Relaxed structures: SnSe2

In SnSe2, one Se atom in 18 was replaced by P, Te or Bi. All runs used one cell of 27 atoms, in which the atoms and the lattice relaxed.

P substituting for Se in SnSe2 (P-3m1), 1 in 18, relaxed in r2SCAN+D3(BJ) (VASP):
{"group": "R3m", "cell": {"a": 11.533, "c": 17.983}, "sites": [["P", "3a", 0, 0, 0.9718], ["Se", "3a", 0, 0, 0.3081], ["Se", "3a", 0, 0, 0.6416], ["Se", "9b", 0.2212, 0.4423, 0.8021], ["Se", "9b", 0.2217, 0.4435, 0.4684], ["Se", "9b", 0.222, 0.111, 0.468], ["Se", "18c", 0.0028, 0.3341, 0.3094], ["Sn", "9b", 0.1089, 0.2178, 0.8926], ["Sn", "9b", 0.1108, 0.5554, 0.2215], ["Sn", "9b", 0.1109, 0.5555, 0.8881]]}

P substituting for Se in SnSe2 (P-3m1), 1 in 18, relaxed in rev-vdW-DF2 (VASP):
{"group": "R3m", "cell": {"a": 11.678, "c": 17.464}, "sites": [["P", "3a", 0, 0, 0.9791], ["Se", "3a", 0, 0, 0.3112], ["Se", "3a", 0, 0, 0.645], ["Se", "9b", 0.2207, 0.4413, 0.7976], ["Se", "9b", 0.2218, 0.1109, 0.4636], ["Se", "9b", 0.222, 0.111, 0.7983], ["Se", "18c", 0.0034, 0.3339, 0.3132], ["Sn", "9b", 0.1079, 0.2157, 0.8942], ["Sn", "9b", 0.1104, 0.5552, 0.2213], ["Sn", "9b", 0.111, 0.222, 0.2203]]}

Te substituting for Se in SnSe2 (P-3m1), 1 in 18, relaxed in r2SCAN+D3(BJ) (VASP):
{"group": "R3m", "cell": {"a": 11.527, "c": 18.796}, "sites": [["Se", "3a", 0, 0, 0.3041], ["Se", "3a", 0, 0, 0.6381], ["Se", "9b", 0.2214, 0.1107, 0.8056], ["Se", "9b", 0.2214, 0.4428, 0.8047], ["Se", "9b", 0.2219, 0.111, 0.4708], ["Se", "18c", 0.0028, 0.3335, 0.3054], ["Sn", "9b", 0.1085, 0.5542, 0.556], ["Sn", "9b", 0.11, 0.555, 0.888], ["Sn", "9b", 0.1111, 0.5555, 0.2214], ["Te", "3a", 0, 0, 0.9858]]}

Te substituting for Se in SnSe2 (P-3m1), 1 in 18, relaxed in rev-vdW-DF2 (VASP):
{"group": "R3m", "cell": {"a": 11.652, "c": 18.34}, "sites": [["Se", "3a", 0, 0, 0.306], ["Se", "3a", 0, 0, 0.6414], ["Se", "9b", 0.2204, 0.4407, 0.8006], ["Se", "9b", 0.2205, 0.1103, 0.803], ["Se", "9b", 0.2211, 0.1106, 0.4669], ["Se", "18c", 0.0041, 0.3334, 0.3089], ["Sn", "9b", 0.1084, 0.5542, 0.5572], ["Sn", "9b", 0.1097, 0.5549, 0.8868], ["Sn", "9b", 0.111, 0.5555, 0.2214], ["Te", "3a", 0, 0, 0.991]]}

Bi substituting for Se in SnSe2 (P-3m1), 1 in 18, relaxed in r2SCAN+D3(BJ) (VASP):
{"group": "R3m", "cell": {"a": 11.52, "c": 18.703}, "sites": [["Bi", "3a", 0, 0, 0.9979], ["Se", "3a", 0, 0, 0.3039], ["Se", "3a", 0, 0, 0.6378], ["Se", "9b", 0.2207, 0.4414, 0.8046], ["Se", "9b", 0.2209, 0.4417, 0.4687], ["Se", "9b", 0.2221, 0.111, 0.4702], ["Se", "18c", 0.0035, 0.3341, 0.3061], ["Sn", "9b", 0.1086, 0.5543, 0.8886], ["Sn", "9b", 0.1097, 0.2194, 0.8879], ["Sn", "9b", 0.1107, 0.5553, 0.2212]]}

Bi substituting for Se in SnSe2 (P-3m1), 1 in 18, relaxed in rev-vdW-DF2 (VASP):
{"group": "R3m", "cell": {"a": 11.744, "c": 17.719}, "sites": [["Bi", "3a", 0, 0, 0.0103], ["Se", "3a", 0, 0, 0.3067], ["Se", "3a", 0, 0, 0.642], ["Se", "9b", 0.2202, 0.4403, 0.7968], ["Se", "9b", 0.221, 0.1105, 0.4632], ["Se", "9b", 0.2219, 0.111, 0.7984], ["Se", "18c", 0.0075, 0.3349, 0.3116], ["Sn", "9b", 0.1078, 0.5539, 0.8868], ["Sn", "9b", 0.1104, 0.2207, 0.8918], ["Sn", "9b", 0.111, 0.5555, 0.2201]]}
